Relaxed structures: ScZn2BiO6

One point defect at a time was put into ScZn2BiO6: O vacancy (site 2 of 2); Sc vacancy; Sc-on-Zn antisite (site 1 of 2). The perfect cell has 40 atoms. Its lattice was held, and the atoms relaxed.

ScZn2BiO6 (R3), relaxed in r2SCAN+rVV10:
{"group": "R3", "cell": {"a": 5.308, "c": 14.213}, "sites": [["Bi", "3a", 0, 0, 0.9996], ["O", "9b", 0.0028, 0.6975, 0.0975], ["O", "9b", 0.0039, 0.3056, 0.5978], ["Sc", "3a", 0, 0, 0.4966], ["Zn", "3a", 0, 0, 0.2147], ["Zn", "3a", 0, 0, 0.7142]]}

A neutral O vacancy (site 2 of 2) in ScZn2BiO6 (R3), 40-atom cell, relaxed in r2SCAN:
39
Lattice="5.3189 -3.0709 4.7608 0 6.1417 4.7608 -5.3189 -3.0709 4.7608" pbc="T T T"
Sc 2.696 -1.578 2.449
Sc -2.663 -1.518 2.42
Sc 0.069 3.052 2.465
O -1.794 0.078 3.302
O 0.863 -1.696 3.397
O 1.08 1.535 3.419
Zn 0.008 -0.007 3.938
Bi 0.011 6.064 4.738
Bi 0.032 -3.052 4.816
O 4.572 -1.485 5.744
O -0.978 1.495 5.716
O -1.036 4.586 5.703
O -3.49 -3.302 5.763
O -0.793 -1.423 5.843
O -3.753 -0.144 5.793
O 1.564 0.056 5.77
O 1.874 3.167 5.781
O 1.723 -3.014 6.002
Zn -2.676 -1.621 6.425
Zn 2.76 -1.421 6.413
Zn -0.008 3.106 6.496
Sc -0.188 0.222 6.982
O 3.48 -0.131 7.894
O -4.456 1.669 8.089
O 0.771 1.668 8.138
O 0.806 -4.761 8.163
O -1.833 -2.972 8.184
O -1.805 -0.12 8.178
O 3.674 3.027 8.159
O -1.587 3.122 8.184
Zn 2.656 1.421 8.771
Zn -2.61 1.563 8.886
Zn -0.072 -3.256 9.077
Bi 2.49 -1.567 9.431
Bi -2.63 -1.528 9.543
O -0.7 -1.677 10.394
O 1.872 0.358 10.456
O -1.041 1.568 10.532
Zn 0.075 0.039 11.154

A neutral O vacancy (site 2 of 2) in ScZn2BiO6 (R3), 40-atom cell, relaxed in PBEsol:
39
Lattice="5.3157 -3.069 4.7485 0 6.1381 4.7485 -5.3157 -3.069 4.7485" pbc="T T T"
Sc 2.698 -1.577 2.448
Sc -2.66 -1.521 2.423
Sc 0.07 3.048 2.458
O -1.787 0.074 3.289
O 0.864 -1.694 3.385
O 1.079 1.532 3.399
Zn 0.012 -0.007 3.94
Bi 0.007 6.056 4.732
Bi 0.033 -3.052 4.815
O -3.477 -3.307 5.749
O 4.565 -1.474 5.734
O 1.549 0.048 5.749
O -0.956 1.498 5.699
O -1.05 4.567 5.686
O -0.798 -1.411 5.833
O -3.762 -0.148 5.768
O 1.871 3.18 5.766
O 1.718 -3.009 6.025
Zn -2.679 -1.62 6.409
Zn 2.752 -1.417 6.395
Zn -0.002 3.107 6.491
Sc -0.191 0.228 6.965
O 3.476 -0.13 7.859
O 0.804 -4.763 8.134
O -1.809 -0.113 8.146
O -4.453 1.667 8.055
O 0.773 1.664 8.114
O 3.658 3.024 8.141
O -1.826 -2.971 8.154
O -1.589 3.118 8.161
Zn 2.654 1.416 8.745
Zn -2.612 1.562 8.866
Zn -0.07 -3.256 9.049
Bi 2.5 -1.564 9.411
Bi -2.625 -1.525 9.522
O -0.681 -1.675 10.361
O 1.873 0.372 10.423
O -1.048 1.554 10.511
Zn 0.084 0.038 11.128

A neutral O vacancy (site 2 of 2) in ScZn2BiO6 (R3), 40-atom cell, relaxed in r2SCAN+rVV10:
39
Lattice="5.3076 -3.0644 4.7377 0 6.1287 4.7377 -5.3076 -3.0644 4.7377" pbc="T T T"
Sc 2.684 -1.571 2.44
Sc -2.657 -1.519 2.411
Sc 0.071 3.044 2.461
O -1.795 0.089 3.271
O 0.853 -1.687 3.376
O 1.075 1.527 3.41
Zn -0.006 -0.005 3.939
Bi 0.016 6.058 4.721
Bi 0.033 -3.049 4.789
O -3.476 -3.289 5.734
O 4.566 -1.472 5.715
O -0.982 1.481 5.678
O -1.041 4.576 5.665
O -0.786 -1.418 5.807
O -3.735 -0.142 5.772
O 1.563 0.044 5.75
O 1.862 3.164 5.751
O 1.734 -3.021 5.95
Zn -2.661 -1.614 6.412
Zn 2.759 -1.43 6.391
Zn -0.019 3.093 6.453
Sc -0.186 0.218 6.957
O 3.475 -0.126 7.865
O -4.443 1.672 8.048
O 0.807 -4.742 8.121
O -1.83 -2.961 8.139
O -1.804 -0.128 8.139
O 0.777 1.663 8.095
O 3.678 3.025 8.107
O -1.581 3.108 8.132
Zn 2.659 1.429 8.739
Zn -2.604 1.554 8.84
Zn -0.067 -3.235 9.024
Bi 2.465 -1.559 9.38
Bi -2.627 -1.53 9.51
O -0.696 -1.676 10.346
O 1.864 0.346 10.41
O -1.044 1.562 10.476
Zn 0.066 0.038 11.115

A neutral Sc vacancy in ScZn2BiO6 (R3), 40-atom cell, spin-polarized, relaxed in r2SCAN:
{"group": "R3", "cell": {"a": 10.638, "c": 14.282}, "sites": [["Bi", "3a", 0, 0, 0.0021], ["Bi", "9b", 0.1658, 0.336, 0.3342], ["O", "9b", 0.0028, 0.1514, 0.9012], ["O", "9b", 0.0055, 0.1667, 0.2428], ["O", "9b", 0.0089, 0.8517, 0.398], ["O", "9b", 0.0181, 0.3374, 0.7368], ["O", "9b", 0.0182, 0.8357, 0.7314], ["O", "9b", 0.0192, 0.6834, 0.2301], ["O", "9b", 0.1419, 0.4573, 0.2313], ["O", "9b", 0.1614, 0.6762, 0.7336], ["Sc", "9b", 0.1686, 0.3375, 0.8363], ["Zn", "3a", 0, 0, 0.3145], ["Zn", "3a", 0, 0, 0.7885], ["Zn", "9b", 0.1651, 0.8302, 0.6178], ["Zn", "9b", 0.1739, 0.8231, 0.1223]]}

A neutral Sc vacancy in ScZn2BiO6 (R3), 40-atom cell, spin-polarized, relaxed in PBEsol:
{"group": "R3", "cell": {"a": 10.631, "c": 14.246}, "sites": [["Bi", "3a", 0, 0, 0.0023], ["Bi", "9b", 0.1654, 0.3358, 0.3342], ["O", "9b", 0.0019, 0.1512, 0.9005], ["O", "9b", 0.0047, 0.1668, 0.2427], ["O", "9b", 0.0091, 0.8527, 0.3995], ["O", "9b", 0.0187, 0.6831, 0.2296], ["O", "9b", 0.0199, 0.3387, 0.7367], ["O", "9b", 0.02, 0.8368, 0.7313], ["O", "9b", 0.1424, 0.4588, 0.2307], ["O", "9b", 0.1602, 0.6767, 0.7334], ["Sc", "9b", 0.1679, 0.3379, 0.8369], ["Zn", "3a", 0, 0, 0.3139], ["Zn", "3a", 0, 0, 0.7883], ["Zn", "9b", 0.1648, 0.8302, 0.6185], ["Zn", "9b", 0.1734, 0.8231, 0.1221]]}

A neutral Sc vacancy in ScZn2BiO6 (R3), 40-atom cell, spin-polarized, relaxed in r2SCAN+rVV10:
{"group": "R3", "cell": {"a": 10.615, "c": 14.213}, "sites": [["Bi", "3a", 0, 0, 0.0024], ["Bi", "9b", 0.1659, 0.3363, 0.3343], ["O", "9b", 0.0024, 0.1513, 0.901], ["O", "9b", 0.0058, 0.1666, 0.2426], ["O", "9b", 0.0094, 0.8523, 0.3988], ["O", "9b", 0.0188, 0.8361, 0.7314], ["O", "9b", 0.0189, 0.338, 0.7363], ["O", "9b", 0.019, 0.6832, 0.2302], ["O", "9b", 0.1432, 0.4586, 0.2309], ["O", "9b", 0.1607, 0.6758, 0.7335], ["Sc", "9b", 0.1686, 0.3376, 0.8366], ["Zn", "3a", 0, 0, 0.3146], ["Zn", "3a", 0, 0, 0.7885], ["Zn", "9b", 0.1651, 0.8306, 0.6178], ["Zn", "9b", 0.1739, 0.8232, 0.1222]]}

A neutral Sc-on-Zn antisite (site 1 of 2) in ScZn2BiO6 (R3), 40-atom cell, spin-polarized, relaxed in r2SCAN:
{"group": "R3", "cell": {"a": 10.638, "c": 14.282}, "sites": [["Bi", "3a", 0, 0, 0.0137], ["Bi", "9b", 0.1656, 0.3336, 0.3324], ["O", "9b", 0.0046, 0.1538, 0.8983], ["O", "9b", 0.0061, 0.8532, 0.4019], ["O", "9b", 0.0091, 0.8314, 0.7373], ["O", "9b", 0.0144, 0.1803, 0.2345], ["O", "9b", 0.0156, 0.334, 0.7333], ["O", "9b", 0.0168, 0.6824, 0.2365], ["O", "9b", 0.1526, 0.6831, 0.7339], ["O", "9b", 0.1662, 0.4863, 0.2355], ["Sc", "3a", 0, 0, 0.5042], ["Sc", "3a", 0, 0, 0.7993], ["Sc", "9b", 0.1669, 0.8298, 0.837], ["Zn", "3a", 0, 0, 0.2894], ["Zn", "9b", 0.1688, 0.8301, 0.1174], ["Zn", "9b", 0.1689, 0.339, 0.6183]]}

A neutral Sc-on-Zn antisite (site 1 of 2) in ScZn2BiO6 (R3), 40-atom cell, spin-polarized, relaxed in PBEsol:
{"group": "R3", "cell": {"a": 10.631, "c": 14.246}, "sites": [["Bi", "3a", 0, 0, 0.0134], ["Bi", "9b", 0.1657, 0.3337, 0.3328], ["O", "9b", 0.0047, 0.1538, 0.8978], ["O", "9b", 0.0049, 0.8535, 0.402], ["O", "9b", 0.0107, 0.8323, 0.7378], ["O", "9b", 0.0143, 0.1802, 0.234], ["O", "9b", 0.0163, 0.6817, 0.2361], ["O", "9b", 0.0171, 0.335, 0.7334], ["O", "9b", 0.1529, 0.6835, 0.7341], ["O", "9b", 0.1662, 0.4868, 0.2352], ["Sc", "3a", 0, 0, 0.5045], ["Sc", "3a", 0, 0, 0.799], ["Sc", "9b", 0.1668, 0.8298, 0.8374], ["Zn", "3a", 0, 0, 0.2891], ["Zn", "9b", 0.1686, 0.8303, 0.1176], ["Zn", "9b", 0.1687, 0.3392, 0.6185]]}

A neutral Sc-on-Zn antisite (site 1 of 2) in ScZn2BiO6 (R3), 40-atom cell, spin-polarized, relaxed in r2SCAN+rVV10:
{"group": "R3", "cell": {"a": 10.615, "c": 14.213}, "sites": [["Bi", "3a", 0, 0, 0.0146], ["Bi", "9b", 0.1655, 0.3336, 0.3326], ["O", "9b", 0.0049, 0.1538, 0.8988], ["O", "9b", 0.0058, 0.8533, 0.4017], ["O", "9b", 0.0094, 0.8316, 0.7372], ["O", "9b", 0.0147, 0.1803, 0.234], ["O", "9b", 0.0156, 0.334, 0.7335], ["O", "9b", 0.0174, 0.6826, 0.236], ["O", "9b", 0.1518, 0.6833, 0.7333], ["O", "9b", 0.1659, 0.4863, 0.2354], ["Sc", "3a", 0, 0, 0.5047], ["Sc", "3a", 0, 0, 0.7994], ["Sc", "9b", 0.1668, 0.8298, 0.8374], ["Zn", "3a", 0, 0, 0.2894], ["Zn", "9b", 0.1687, 0.8301, 0.1177], ["Zn", "9b", 0.1691, 0.3391, 0.6184]]}
